Mo2Zr2S5Te3 (P3m1)

Mo2Zr2S5Te3 was modelled from Mo2Re2S5Te3 (P3m1; itself made from MoS2 by substitution) by replacing Re by W, then replacing W by Zr.

Our DFT code relaxed the cell in r2SCAN+rVV10, with our DFT code's soft PAW datasets, plane waves to 500 eV, Gaussian smearing of 0.1 eV. That geometry also served for the hybrid HSE06 (our DFT code). A copy was also relaxed with rVV10 (our DFT code).

Computing times, on virtual CPUs of a shared AMD EPYC server
Method | k-points | One run
r2SCAN+rVV10 (our DFT code) | 11×11×1 | 72 s on 1 CPU
rVV10 (our DFT code) | 11×11×1 | 44 s on 1 CPU
rSCAN (VASP) | 11×11×1 | not given
HISS (our DFT code) | 6×6×1 | 89 s on 2 CPUs
HSE06 (our DFT code) | 10×10×1 | 2 min on 6 CPUs
One run is the wall time to compute the 12-atom cell from scratch, at fixed geometry with those k-points, plus any analysis of its bands, orbitals and charges, which differs between methods.

The formation energy's elemental references include the S8 molecule. HSE06 tends to make a metal's bands too wide and its moments too large, so a GGA is often nearer to measurement. The density of states is a broadened average over interpolated bands, and can be 20% or more from the value at the Fermi level itself.

The crystal is trigonal (P3m1). Its primitive cell in POSCAR format:
Mo2Zr2S5Te3
1.0
3.4907 0 0
-1.7453 3.023 0
0 0 25.9761
S Mo Te Zr
5 2 3 2
Direct
0 0 0.3087
0.6667 0.3333 0.1934
0 0 0.4307
0.6667 0.3333 0.6793
0 0 0.943
0 0 0.1392
0 0 0.6249
0.6667 0.3333 0.0681
0 0 0.8045
0.6667 0.3333 0.5538
0.6667 0.3333 0.3692
0.6667 0.3333 0.8851

Property | r2SCAN+rVV10 | HSE06 | rVV10
Formation energy (eV/atom) | −1.008 | n/a | −0.883
Volume per atom (Å³) | 22.84 | n/a | 23.34
Bulk modulus (GPa) | 41 | n/a | 42
Density of states within 0.4 eV of E_F (states/eV per atom) | 0.39 | 0.30 | 0.45
Shear modulus (GPa) | 16 | n/a | 15
Highest phonon at Γ (cm⁻¹) | n/a | n/a | 364

It has no band gap in r2SCAN+rVV10. It has none in HSE06 either.

At 0 K, rVV10 finds no imaginary vibration at the zone centre.